Relaxed structures: InAl3P2Sb2

Biaxial strain was applied to InAl3P2Sb2 in the (001) plane. Positive strain is tensile. Indices refer to the conventional cell of the ordered crystal (Cm). The atoms and the rest of the lattice relaxed, so that the only stress is the imposed one.

InAl3P2Sb2 (Cm), relaxed in HSE06 (our DFT code):
{"group": "Cm", "cell": {"a": 13.75, "b": 4.19, "c": 7.258, "beta": 99.77}, "sites": [["Al", "2a", 0.0049, 0.5, 0.4766], ["Al", "2a", 0.2621, 0.5, 0.2725], ["Al", "2a", 0.4934, 0.5, 0.0269], ["In", "2a", 0.2378, 0, 0.725], ["P", "2a", 0.1801, 0.5, 0.535], ["P", "2a", 0.4395, 0.5, 0.3242], ["Sb", "2a", 0.1885, 0, 0.0809], ["Sb", "2a", 0.4436, 0, 0.8088]]}

InAl3P2Sb2 (Cm), relaxed in LDA (VASP):
{"group": "Cm", "cell": {"a": 13.645, "b": 4.162, "c": 7.193, "beta": 99.86}, "sites": [["Al", "2a", 0.0051, 0.5, 0.4763], ["Al", "2a", 0.2628, 0.5, 0.2728], ["Al", "2a", 0.4927, 0.5, 0.0273], ["In", "2a", 0.2375, 0, 0.7244], ["P", "2a", 0.1805, 0.5, 0.5353], ["P", "2a", 0.44, 0.5, 0.3257], ["Sb", "2a", 0.1884, 0, 0.08], ["Sb", "2a", 0.4431, 0, 0.8081]]}

InAl3P2Sb2 (Cm), relaxed in r2SCAN+SOC (our DFT code):
{"group": "Cm", "cell": {"a": 13.762, "b": 4.195, "c": 7.264, "beta": 99.79}, "sites": [["Al", "2a", 0.0049, 0.5, 0.4767], ["Al", "2a", 0.2622, 0.5, 0.2726], ["Al", "2a", 0.4934, 0.5, 0.0271], ["In", "2a", 0.2378, 0, 0.7249], ["P", "2a", 0.18, 0.5, 0.5346], ["P", "2a", 0.4395, 0.5, 0.3243], ["Sb", "2a", 0.1886, 0, 0.081], ["Sb", "2a", 0.4437, 0, 0.8089]]}

InAl3P2Sb2 (Cm), -2% biaxial strain in the (001) plane, relaxed in HSE06 (our DFT code):
{"group": "Cm", "cell": {"a": 13.475, "b": 4.106, "c": 7.355, "beta": 98.8}, "sites": [["Al", "2a", 0.0043, 0.5, 0.4772], ["Al", "2a", 0.2615, 0.5, 0.2727], ["Al", "2a", 0.4925, 0.5, 0.0276], ["In", "2a", 0.2374, 0, 0.7261], ["P", "2a", 0.1807, 0.5, 0.5351], ["P", "2a", 0.4398, 0.5, 0.3238], ["Sb", "2a", 0.189, 0, 0.079], ["Sb", "2a", 0.4448, 0, 0.8085]]}

InAl3P2Sb2 (Cm), -2% biaxial strain in the (001) plane, relaxed in PBEsol (our DFT code):
{"group": "Cm", "cell": {"a": 13.443, "b": 4.1, "c": 7.34, "beta": 98.82}, "sites": [["Al", "2a", 0.0044, 0.5, 0.4769], ["Al", "2a", 0.2618, 0.5, 0.2727], ["Al", "2a", 0.4918, 0.5, 0.0281], ["In", "2a", 0.2373, 0, 0.7257], ["P", "2a", 0.1808, 0.5, 0.5351], ["P", "2a", 0.44, 0.5, 0.3248], ["Sb", "2a", 0.1889, 0, 0.0786], ["Sb", "2a", 0.445, 0, 0.8081]]}

InAl3P2Sb2 (Cm), -2% biaxial strain in the (001) plane, relaxed in r2SCAN (our DFT code):
{"group": "Cm", "cell": {"a": 13.489, "b": 4.112, "c": 7.362, "beta": 98.82}, "sites": [["Al", "2a", 0.0042, 0.5, 0.4773], ["Al", "2a", 0.2616, 0.5, 0.2727], ["Al", "2a", 0.4925, 0.5, 0.0279], ["In", "2a", 0.2374, 0, 0.7259], ["P", "2a", 0.1805, 0.5, 0.5344], ["P", "2a", 0.4398, 0.5, 0.3239], ["Sb", "2a", 0.1891, 0, 0.0791], ["Sb", "2a", 0.4449, 0, 0.8087]]}

InAl3P2Sb2 (Cm), -2% biaxial strain in the (001) plane, relaxed in LDA (VASP):
{"group": "Cm", "cell": {"a": 13.372, "b": 4.078, "c": 7.299, "beta": 98.81}, "sites": [["Al", "2a", 0.0045, 0.5, 0.477], ["Al", "2a", 0.262, 0.5, 0.273], ["Al", "2a", 0.4916, 0.5, 0.0281], ["In", "2a", 0.2373, 0, 0.7257], ["P", "2a", 0.181, 0.5, 0.5356], ["P", "2a", 0.4402, 0.5, 0.325], ["Sb", "2a", 0.1889, 0, 0.0779], ["Sb", "2a", 0.4445, 0, 0.8078]]}

InAl3P2Sb2 (Cm), -2% biaxial strain in the (001) plane, relaxed in r2SCAN+SOC (our DFT code):
{"group": "Cm", "cell": {"a": 13.487, "b": 4.112, "c": 7.362, "beta": 98.81}, "sites": [["Al", "2a", 0.0042, 0.5, 0.4772], ["Al", "2a", 0.2616, 0.5, 0.2729], ["Al", "2a", 0.4925, 0.5, 0.0277], ["In", "2a", 0.2374, 0, 0.7261], ["P", "2a", 0.1805, 0.5, 0.5346], ["P", "2a", 0.4398, 0.5, 0.3238], ["Sb", "2a", 0.1891, 0, 0.0792], ["Sb", "2a", 0.4449, 0, 0.8085]]}

InAl3P2Sb2 (Cm), -1% biaxial strain in the (001) plane, relaxed in HSE06 (our DFT code):
{"group": "Cm", "cell": {"a": 13.612, "b": 4.148, "c": 7.306, "beta": 99.27}, "sites": [["Al", "2a", 0.0046, 0.5, 0.4768], ["Al", "2a", 0.2619, 0.5, 0.2726], ["Al", "2a", 0.4929, 0.5, 0.0272], ["In", "2a", 0.2376, 0, 0.7256], ["P", "2a", 0.1804, 0.5, 0.5351], ["P", "2a", 0.4397, 0.5, 0.324], ["Sb", "2a", 0.1888, 0, 0.08], ["Sb", "2a", 0.4442, 0, 0.8086]]}

InAl3P2Sb2 (Cm), -1% biaxial strain in the (001) plane, relaxed in PBEsol (our DFT code):
{"group": "Cm", "cell": {"a": 13.58, "b": 4.142, "c": 7.286, "beta": 99.31}, "sites": [["Al", "2a", 0.0047, 0.5, 0.4765], ["Al", "2a", 0.2622, 0.5, 0.2726], ["Al", "2a", 0.4923, 0.5, 0.0277], ["In", "2a", 0.2375, 0, 0.7251], ["P", "2a", 0.1805, 0.5, 0.535], ["P", "2a", 0.4399, 0.5, 0.3252], ["Sb", "2a", 0.1886, 0, 0.0796], ["Sb", "2a", 0.4443, 0, 0.8083]]}

InAl3P2Sb2 (Cm), -1% biaxial strain in the (001) plane, relaxed in r2SCAN (our DFT code):
{"group": "Cm", "cell": {"a": 13.626, "b": 4.154, "c": 7.313, "beta": 99.3}, "sites": [["Al", "2a", 0.0046, 0.5, 0.4769], ["Al", "2a", 0.2619, 0.5, 0.2727], ["Al", "2a", 0.4929, 0.5, 0.0275], ["In", "2a", 0.2376, 0, 0.7254], ["P", "2a", 0.1802, 0.5, 0.5345], ["P", "2a", 0.4396, 0.5, 0.3241], ["Sb", "2a", 0.1888, 0, 0.0801], ["Sb", "2a", 0.4443, 0, 0.8088]]}

InAl3P2Sb2 (Cm), -1% biaxial strain in the (001) plane, relaxed in LDA (VASP):
{"group": "Cm", "cell": {"a": 13.509, "b": 4.12, "c": 7.245, "beta": 99.33}, "sites": [["Al", "2a", 0.0048, 0.5, 0.4766], ["Al", "2a", 0.2624, 0.5, 0.2729], ["Al", "2a", 0.4922, 0.5, 0.0277], ["In", "2a", 0.2374, 0, 0.725], ["P", "2a", 0.1807, 0.5, 0.5354], ["P", "2a", 0.4401, 0.5, 0.3254], ["Sb", "2a", 0.1886, 0, 0.079], ["Sb", "2a", 0.4438, 0, 0.808]]}

InAl3P2Sb2 (Cm), -1% biaxial strain in the (001) plane, relaxed in r2SCAN+SOC (our DFT code):
{"group": "Cm", "cell": {"a": 13.625, "b": 4.153, "c": 7.312, "beta": 99.3}, "sites": [["Al", "2a", 0.0046, 0.5, 0.4769], ["Al", "2a", 0.2619, 0.5, 0.2727], ["Al", "2a", 0.4929, 0.5, 0.0274], ["In", "2a", 0.2376, 0, 0.7255], ["P", "2a", 0.1802, 0.5, 0.5346], ["P", "2a", 0.4397, 0.5, 0.324], ["Sb", "2a", 0.1888, 0, 0.0801], ["Sb", "2a", 0.4443, 0, 0.8087]]}

InAl3P2Sb2 (Cm), +1% biaxial strain in the (001) plane, relaxed in HSE06 (our DFT code):
{"group": "Cm", "cell": {"a": 13.887, "b": 4.232, "c": 7.211, "beta": 100.27}, "sites": [["Al", "2a", 0.0062, 0, 0.9734], ["Al", "2a", 0.2377, 0, 0.7276], ["Al", "2a", 0.4948, 0, 0.5236], ["In", "2a", 0.2621, 0.5, 0.2756], ["P", "2a", 0.0606, 0, 0.6756], ["P", "2a", 0.3201, 0, 0.465], ["Sb", "2a", 0.0569, 0.5, 0.191], ["Sb", "2a", 0.3117, 0.5, 0.9183]]}

InAl3P2Sb2 (Cm), +1% biaxial strain in the (001) plane, relaxed in PBEsol (our DFT code):
{"group": "Cm", "cell": {"a": 13.855, "b": 4.226, "c": 7.184, "beta": 100.39}, "sites": [["Al", "2a", 0.0053, 0.5, 0.4759], ["Al", "2a", 0.2629, 0.5, 0.2725], ["Al", "2a", 0.4932, 0.5, 0.0271], ["In", "2a", 0.2377, 0, 0.7239], ["P", "2a", 0.18, 0.5, 0.5346], ["P", "2a", 0.4397, 0.5, 0.3258], ["Sb", "2a", 0.1882, 0, 0.0817], ["Sb", "2a", 0.4431, 0, 0.8086]]}

InAl3P2Sb2 (Cm), +1% biaxial strain in the (001) plane, relaxed in r2SCAN (our DFT code):
{"group": "Cm", "cell": {"a": 13.902, "b": 4.238, "c": 7.218, "beta": 100.31}, "sites": [["Al", "2a", 0.0063, 0, 0.9731], ["Al", "2a", 0.2376, 0, 0.7275], ["Al", "2a", 0.4948, 0, 0.5235], ["In", "2a", 0.2621, 0.5, 0.2757], ["P", "2a", 0.0606, 0, 0.6755], ["P", "2a", 0.3203, 0, 0.4656], ["Sb", "2a", 0.0568, 0.5, 0.1909], ["Sb", "2a", 0.3116, 0.5, 0.9182]]}

InAl3P2Sb2 (Cm), +1% biaxial strain in the (001) plane, relaxed in LDA (VASP):
{"group": "Cm", "cell": {"a": 13.782, "b": 4.203, "c": 7.143, "beta": 100.41}, "sites": [["Al", "2a", 0.0069, 0, 0.973], ["Al", "2a", 0.2369, 0, 0.7273], ["Al", "2a", 0.4946, 0, 0.524], ["In", "2a", 0.2624, 0.5, 0.2762], ["P", "2a", 0.0601, 0, 0.674], ["P", "2a", 0.3198, 0, 0.4649], ["Sb", "2a", 0.0575, 0.5, 0.1917], ["Sb", "2a", 0.3118, 0.5, 0.919]]}

InAl3P2Sb2 (Cm), +1% biaxial strain in the (001) plane, relaxed in r2SCAN+SOC (our DFT code):
{"group": "Cm", "cell": {"a": 13.9, "b": 4.237, "c": 7.217, "beta": 100.3}, "sites": [["Al", "2a", 0.0052, 0.5, 0.4765], ["Al", "2a", 0.2624, 0.5, 0.2725], ["Al", "2a", 0.4937, 0.5, 0.0268], ["In", "2a", 0.2379, 0, 0.7244], ["P", "2a", 0.1797, 0.5, 0.5345], ["P", "2a", 0.4394, 0.5, 0.3245], ["Sb", "2a", 0.1884, 0, 0.0818], ["Sb", "2a", 0.4432, 0, 0.8091]]}

InAl3P2Sb2 (Cm), +2% biaxial strain in the (001) plane, relaxed in HSE06 (our DFT code):
{"group": "Cm", "cell": {"a": 14.025, "b": 4.274, "c": 7.165, "beta": 100.78}, "sites": [["Al", "2a", 0.0054, 0.5, 0.4762], ["Al", "2a", 0.2625, 0.5, 0.2723], ["Al", "2a", 0.4941, 0.5, 0.0264], ["In", "2a", 0.2381, 0, 0.7239], ["P", "2a", 0.1797, 0.5, 0.5349], ["P", "2a", 0.4393, 0.5, 0.3246], ["Sb", "2a", 0.1882, 0, 0.0825], ["Sb", "2a", 0.4427, 0, 0.8092]]}

InAl3P2Sb2 (Cm), +2% biaxial strain in the (001) plane, relaxed in PBEsol (our DFT code):
{"group": "Cm", "cell": {"a": 13.992, "b": 4.268, "c": 7.134, "beta": 100.96}, "sites": [["Al", "2a", 0.0064, 0, 0.9731], ["Al", "2a", 0.2369, 0, 0.7276], ["Al", "2a", 0.4944, 0, 0.5244], ["In", "2a", 0.2622, 0.5, 0.2767], ["P", "2a", 0.0604, 0, 0.6739], ["P", "2a", 0.3203, 0, 0.4656], ["Sb", "2a", 0.0574, 0.5, 0.1913], ["Sb", "2a", 0.312, 0.5, 0.9174]]}

InAl3P2Sb2 (Cm), +2% biaxial strain in the (001) plane, relaxed in r2SCAN (our DFT code):
{"group": "Cm", "cell": {"a": 14.039, "b": 4.28, "c": 7.173, "beta": 100.83}, "sites": [["Al", "2a", 0.0054, 0.5, 0.4763], ["Al", "2a", 0.2626, 0.5, 0.2723], ["Al", "2a", 0.494, 0.5, 0.0267], ["In", "2a", 0.238, 0, 0.7237], ["P", "2a", 0.1795, 0.5, 0.5343], ["P", "2a", 0.4394, 0.5, 0.3247], ["Sb", "2a", 0.1882, 0, 0.0826], ["Sb", "2a", 0.4428, 0, 0.8093]]}

InAl3P2Sb2 (Cm), +2% biaxial strain in the (001) plane, relaxed in LDA (VASP):
{"group": "Cm", "cell": {"a": 13.918, "b": 4.245, "c": 7.093, "beta": 100.98}, "sites": [["Al", "2a", 0.0065, 0, 0.9732], ["Al", "2a", 0.2366, 0, 0.7274], ["Al", "2a", 0.4943, 0, 0.5242], ["In", "2a", 0.2623, 0.5, 0.2768], ["P", "2a", 0.0602, 0, 0.6736], ["P", "2a", 0.3201, 0, 0.4652], ["Sb", "2a", 0.058, 0.5, 0.1916], ["Sb", "2a", 0.312, 0.5, 0.918]]}

InAl3P2Sb2 (Cm), +2% biaxial strain in the (001) plane, relaxed in r2SCAN+SOC (our DFT code):
{"group": "Cm", "cell": {"a": 14.038, "b": 4.279, "c": 7.172, "beta": 100.82}, "sites": [["Al", "2a", 0.0054, 0.5, 0.4764], ["Al", "2a", 0.2626, 0.5, 0.2723], ["Al", "2a", 0.4941, 0.5, 0.0266], ["In", "2a", 0.2381, 0, 0.7238], ["P", "2a", 0.1795, 0.5, 0.5344], ["P", "2a", 0.4394, 0.5, 0.3247], ["Sb", "2a", 0.1882, 0, 0.0826], ["Sb", "2a", 0.4428, 0, 0.8093]]}

InAl3P2Sb2 (Cm), +2% biaxial strain in the (001) plane, other dimensions held, relaxed in HSE06 (our DFT code):
{"group": "Cm", "cell": {"a": 14.025, "b": 4.274, "c": 7.262, "beta": 99.96}, "sites": [["Al", "2a", 0.0059, 0, 0.9737], ["Al", "2a", 0.2379, 0, 0.728], ["Al", "2a", 0.4947, 0, 0.5234], ["In", "2a", 0.2618, 0.5, 0.2757], ["P", "2a", 0.0608, 0, 0.6762], ["P", "2a", 0.3201, 0, 0.4646], ["Sb", "2a", 0.0571, 0.5, 0.1905], ["Sb", "2a", 0.3116, 0.5, 0.918]]}

InAl3P2Sb2 (Cm), +2% biaxial strain in the (001) plane, other dimensions held, relaxed in PBEsol (our DFT code):
{"group": "Cm", "cell": {"a": 13.992, "b": 4.268, "c": 7.239, "beta": 100.03}, "sites": [["Al", "2a", 0.0054, 0.5, 0.476], ["Al", "2a", 0.2626, 0.5, 0.2722], ["Al", "2a", 0.4936, 0.5, 0.0267], ["In", "2a", 0.2379, 0, 0.7237], ["P", "2a", 0.1799, 0.5, 0.5351], ["P", "2a", 0.4395, 0.5, 0.3251], ["Sb", "2a", 0.1883, 0, 0.082], ["Sb", "2a", 0.4428, 0, 0.8092]]}

InAl3P2Sb2 (Cm), +2% biaxial strain in the (001) plane, other dimensions held, relaxed in r2SCAN (our DFT code):
{"group": "Cm", "cell": {"a": 14.039, "b": 4.28, "c": 7.269, "beta": 99.99}, "sites": [["Al", "2a", 0.0059, 0, 0.9735], ["Al", "2a", 0.2379, 0, 0.7279], ["Al", "2a", 0.4947, 0, 0.5233], ["In", "2a", 0.2619, 0.5, 0.2758], ["P", "2a", 0.0608, 0, 0.6761], ["P", "2a", 0.3203, 0, 0.4652], ["Sb", "2a", 0.057, 0.5, 0.1904], ["Sb", "2a", 0.3116, 0.5, 0.9179]]}

InAl3P2Sb2 (Cm), +2% biaxial strain in the (001) plane, other dimensions held, relaxed in LDA (VASP):
{"group": "Cm", "cell": {"a": 13.918, "b": 4.245, "c": 7.198, "beta": 100.05}, "sites": [["Al", "2a", 0.0065, 0, 0.9735], ["Al", "2a", 0.2372, 0, 0.7276], ["Al", "2a", 0.4945, 0, 0.5238], ["In", "2a", 0.2621, 0.5, 0.2762], ["P", "2a", 0.0604, 0, 0.6747], ["P", "2a", 0.3198, 0, 0.4643], ["Sb", "2a", 0.0577, 0.5, 0.1912], ["Sb", "2a", 0.3117, 0.5, 0.9186]]}

InAl3P2Sb2 (Cm), +2% biaxial strain in the (001) plane, other dimensions held, relaxed in r2SCAN+SOC (our DFT code):
{"group": "Cm", "cell": {"a": 14.037, "b": 4.279, "c": 7.268, "beta": 99.99}, "sites": [["Al", "2a", 0.0059, 0, 0.9735], ["Al", "2a", 0.2379, 0, 0.7279], ["Al", "2a", 0.4947, 0, 0.5233], ["In", "2a", 0.2618, 0.5, 0.2758], ["P", "2a", 0.0608, 0, 0.6761], ["P", "2a", 0.3203, 0, 0.4651], ["Sb", "2a", 0.057, 0.5, 0.1904], ["Sb", "2a", 0.3116, 0.5, 0.9179]]}
